Relaxed structures: NaLiAu2F8

Biaxial strain was applied to NaLiAu2F8 in the (001) plane. Positive strain is tensile. Indices refer to the conventional cell of the ordered crystal (C2/m). The atoms and the rest of the lattice relaxed, so that the only stress is the imposed one.

NaLiAu2F8 (C2/m), relaxed in HSE06 (our DFT code):
{"group": "C2/m", "cell": {"a": 9.334, "b": 6.593, "c": 7.295, "beta": 127.73}, "sites": [["Au", "4i", 0.2441, 0.5, 0.2686], ["F", "4i", 0.0382, 0.5, 0.27], ["F", "4i", 0.0564, 0, 0.7416], ["F", "8j", 0.2477, 0.2083, 0.2699], ["Li", "2d", 0, 0.5, 0.5], ["Na", "2a", 0, 0, 0]]}

NaLiAu2F8 (C2/m), relaxed in PBEsol (our DFT code):
{"group": "C2/m", "cell": {"a": 9.286, "b": 6.511, "c": 7.275, "beta": 127.97}, "sites": [["Au", "4i", 0.2454, 0.5, 0.2694], ["F", "4i", 0.0335, 0.5, 0.2624], ["F", "4i", 0.05, 0, 0.7349], ["F", "8j", 0.2496, 0.2968, 0.7272], ["Li", "2d", 0, 0.5, 0.5], ["Na", "2a", 0, 0, 0]]}

NaLiAu2F8 (C2/m), relaxed in PBE0 (our DFT code):
{"group": "C2/m", "cell": {"a": 9.336, "b": 6.593, "c": 7.286, "beta": 127.77}, "sites": [["Au", "4i", 0.2442, 0.5, 0.2686], ["F", "4i", 0.0381, 0.5, 0.2695], ["F", "4i", 0.0561, 0, 0.7412], ["F", "8j", 0.2478, 0.2083, 0.2699], ["Li", "2d", 0, 0.5, 0.5], ["Na", "2a", 0, 0, 0]]}

NaLiAu2F8 (C2/m), relaxed in WC (SIESTA):
{"group": "C2/m", "cell": {"a": 9.266, "b": 6.409, "c": 7.057, "beta": 127.44}, "sites": [["Au", "4i", 0.2469, 0.5, 0.2707], ["F", "4i", 0.0234, 0.5, 0.243], ["F", "4i", 0.0404, 0, 0.7222], ["F", "8j", 0.2458, 0.3043, 0.7226], ["Li", "2d", 0, 0.5, 0.5], ["Na", "2a", 0, 0, 0]]}

NaLiAu2F8 (C2/m), +1.2% biaxial strain in the (001) plane, relaxed in HSE06 (our DFT code):
{"group": "C2/m", "cell": {"a": 9.445, "b": 6.671, "c": 7.259, "beta": 128.01}, "sites": [["Au", "4i", 0.2429, 0.5, 0.2678], ["F", "4i", 0.0405, 0.5, 0.2719], ["F", "4i", 0.0609, 0, 0.7445], ["F", "8j", 0.2459, 0.2115, 0.2683], ["Li", "2d", 0, 0.5, 0.5], ["Na", "2a", 0, 0, 0]]}

NaLiAu2F8 (C2/m), +1.2% biaxial strain in the (001) plane, relaxed in PBEsol (our DFT code):
{"group": "C2/m", "cell": {"a": 9.398, "b": 6.589, "c": 7.244, "beta": 128.37}, "sites": [["Au", "4i", 0.2445, 0.5, 0.2687], ["F", "4i", 0.0362, 0.5, 0.2645], ["F", "4i", 0.0543, 0, 0.738], ["F", "8j", 0.249, 0.2064, 0.2713], ["Li", "2d", 0, 0.5, 0.5], ["Na", "2a", 0, 0, 0]]}

NaLiAu2F8 (C2/m), +1.2% biaxial strain in the (001) plane, relaxed in r2SCAN (our DFT code):
{"group": "C2/m", "cell": {"a": 9.388, "b": 6.567, "c": 7.137, "beta": 128.62}, "sites": [["Au", "4i", 0.2434, 0.5, 0.2679], ["F", "4i", 0.0334, 0.5, 0.2612], ["F", "4i", 0.055, 0, 0.739], ["F", "8j", 0.2485, 0.2049, 0.2714], ["Li", "2d", 0, 0.5, 0.5], ["Na", "2a", 0, 0, 0]]}

NaLiAu2F8 (C2/m), +1.2% biaxial strain in the (001) plane, relaxed in PBE0 (our DFT code):
{"group": "C2/m", "cell": {"a": 9.448, "b": 6.672, "c": 7.252, "beta": 128.05}, "sites": [["Au", "4i", 0.243, 0.5, 0.2678], ["F", "4i", 0.0404, 0.5, 0.2714], ["F", "4i", 0.0607, 0, 0.7442], ["F", "8j", 0.246, 0.2115, 0.2683], ["Li", "2d", 0, 0.5, 0.5], ["Na", "2a", 0, 0, 0]]}

NaLiAu2F8 (C2/m), +2.4% biaxial strain in the (001) plane, relaxed in HSE06 (our DFT code):
{"group": "C2/m", "cell": {"a": 9.557, "b": 6.75, "c": 7.224, "beta": 128.24}, "sites": [["Au", "4i", 0.2416, 0.5, 0.267], ["F", "4i", 0.0428, 0.5, 0.274], ["F", "4i", 0.0655, 0, 0.7477], ["F", "8j", 0.244, 0.2146, 0.2667], ["Li", "2d", 0, 0.5, 0.5], ["Na", "2a", 0, 0, 0]]}

NaLiAu2F8 (C2/m), +2.4% biaxial strain in the (001) plane, relaxed in PBEsol (our DFT code):
{"group": "C2/m", "cell": {"a": 9.509, "b": 6.668, "c": 7.212, "beta": 128.75}, "sites": [["Au", "4i", 0.2434, 0.5, 0.2679], ["F", "4i", 0.0387, 0.5, 0.2666], ["F", "4i", 0.059, 0, 0.7413], ["F", "8j", 0.2474, 0.2095, 0.2698], ["Li", "2d", 0, 0.5, 0.5], ["Na", "2a", 0, 0, 0]]}

NaLiAu2F8 (C2/m), +2.4% biaxial strain in the (001) plane, relaxed in r2SCAN (our DFT code):
{"group": "C2/m", "cell": {"a": 9.499, "b": 6.645, "c": 7.112, "beta": 129.03}, "sites": [["Au", "4i", 0.2426, 0.5, 0.2673], ["F", "4i", 0.0362, 0.5, 0.2636], ["F", "4i", 0.0594, 0, 0.7422], ["F", "8j", 0.2471, 0.208, 0.2699], ["Li", "2d", 0, 0.5, 0.5], ["Na", "2a", 0, 0, 0]]}

NaLiAu2F8 (C2/m), +2.4% biaxial strain in the (001) plane, relaxed in PBE0 (our DFT code):
{"group": "C2/m", "cell": {"a": 9.56, "b": 6.752, "c": 7.218, "beta": 128.3}, "sites": [["Au", "4i", 0.2417, 0.5, 0.267], ["F", "4i", 0.0427, 0.5, 0.2735], ["F", "4i", 0.0653, 0, 0.7473], ["F", "8j", 0.2441, 0.2147, 0.2667], ["Li", "2d", 0, 0.5, 0.5], ["Na", "2a", 0, 0, 0]]}

NaLiAu2F8 (C2/m), +3.6% biaxial strain in the (001) plane, relaxed in HSE06 (our DFT code):
{"group": "C2/m", "cell": {"a": 9.67, "b": 6.829, "c": 7.19, "beta": 128.45}, "sites": [["Au", "4i", 0.2402, 0.5, 0.2661], ["F", "4i", 0.045, 0.5, 0.2763], ["F", "4i", 0.0703, 0, 0.7511], ["F", "8j", 0.2419, 0.2178, 0.265], ["Li", "2d", 0, 0.5, 0.5], ["Na", "2a", 0, 0, 0]]}

NaLiAu2F8 (C2/m), +3.6% biaxial strain in the (001) plane, relaxed in PBEsol (our DFT code):
{"group": "C2/m", "cell": {"a": 9.621, "b": 6.746, "c": 7.183, "beta": 129.12}, "sites": [["Au", "4i", 0.2423, 0.5, 0.2672], ["F", "4i", 0.0413, 0.5, 0.269], ["F", "4i", 0.0637, 0, 0.7447], ["F", "8j", 0.2457, 0.2127, 0.2683], ["Li", "2d", 0, 0.5, 0.5], ["Na", "2a", 0, 0, 0]]}

NaLiAu2F8 (C2/m), +3.6% biaxial strain in the (001) plane, relaxed in r2SCAN (our DFT code):
{"group": "C2/m", "cell": {"a": 9.611, "b": 6.722, "c": 7.086, "beta": 129.44}, "sites": [["Au", "4i", 0.2417, 0.5, 0.2666], ["F", "4i", 0.0391, 0.5, 0.2662], ["F", "4i", 0.0639, 0, 0.7457], ["F", "8j", 0.2455, 0.2111, 0.2683], ["Li", "2d", 0, 0.5, 0.5], ["Na", "2a", 0, 0, 0]]}

NaLiAu2F8 (C2/m), +3.6% biaxial strain in the (001) plane, relaxed in PBE0 (our DFT code):
{"group": "C2/m", "cell": {"a": 9.673, "b": 6.831, "c": 7.186, "beta": 128.53}, "sites": [["Au", "4i", 0.2404, 0.5, 0.2661], ["F", "4i", 0.0449, 0.5, 0.2759], ["F", "4i", 0.0701, 0, 0.7508], ["F", "8j", 0.242, 0.2178, 0.265], ["Li", "2d", 0, 0.5, 0.5], ["Na", "2a", 0, 0, 0]]}

NaLiAu2F8 (C2/m), +3.6% biaxial strain in the (001) plane, relaxed in WC (SIESTA):
{"group": "C2/m", "cell": {"a": 9.594, "b": 6.642, "c": 7.014, "beta": 129.38}, "sites": [["Au", "4i", 0.2451, 0.5, 0.2685], ["F", "4i", 0.0326, 0.5, 0.2512], ["F", "4i", 0.0537, 0, 0.734], ["F", "8j", 0.2487, 0.295, 0.7267], ["Li", "2d", 0, 0.5, 0.5], ["Na", "2a", 0, 0, 0]]}

NaLiAu2F8 (C2/m), +3.6% biaxial strain in the (001) plane, other dimensions held, relaxed in HSE06 (our DFT code):
{"group": "C2/m", "cell": {"a": 9.668, "b": 6.829, "c": 7.395, "beta": 128.71}, "sites": [["Au", "4i", 0.2404, 0.5, 0.2672], ["F", "4i", 0.0479, 0.5, 0.2826], ["F", "4i", 0.0724, 0, 0.7539], ["F", "8j", 0.2419, 0.2178, 0.2659], ["Li", "2d", 0, 0.5, 0.5], ["Na", "2a", 0, 0, 0]]}

NaLiAu2F8 (C2/m), +3.6% biaxial strain in the (001) plane, other dimensions held, relaxed in PBEsol (our DFT code):
{"group": "C2/m", "cell": {"a": 9.621, "b": 6.746, "c": 7.375, "beta": 128.96}, "sites": [["Au", "4i", 0.2429, 0.5, 0.2685], ["F", "4i", 0.044, 0.5, 0.2747], ["F", "4i", 0.0643, 0, 0.7459], ["F", "8j", 0.2458, 0.2127, 0.2691], ["Li", "2d", 0, 0.5, 0.5], ["Na", "2a", 0, 0, 0]]}

NaLiAu2F8 (C2/m), +3.6% biaxial strain in the (001) plane, other dimensions held, relaxed in r2SCAN (our DFT code):
{"group": "C2/m", "cell": {"a": 9.61, "b": 6.722, "c": 7.265, "beta": 129.19}, "sites": [["Au", "4i", 0.2423, 0.5, 0.2675], ["F", "4i", 0.0412, 0.5, 0.2704], ["F", "4i", 0.0638, 0, 0.7459], ["F", "8j", 0.2456, 0.2111, 0.2688], ["Li", "2d", 0, 0.5, 0.5], ["Na", "2a", 0, 0, 0]]}

NaLiAu2F8 (C2/m), +3.6% biaxial strain in the (001) plane, other dimensions held, relaxed in PBE0 (our DFT code):
{"group": "C2/m", "cell": {"a": 9.671, "b": 6.831, "c": 7.387, "beta": 128.77}, "sites": [["Au", "4i", 0.2404, 0.5, 0.2672], ["F", "4i", 0.0477, 0.5, 0.2821], ["F", "4i", 0.0721, 0, 0.7536], ["F", "8j", 0.242, 0.2178, 0.2659], ["Li", "2d", 0, 0.5, 0.5], ["Na", "2a", 0, 0, 0]]}
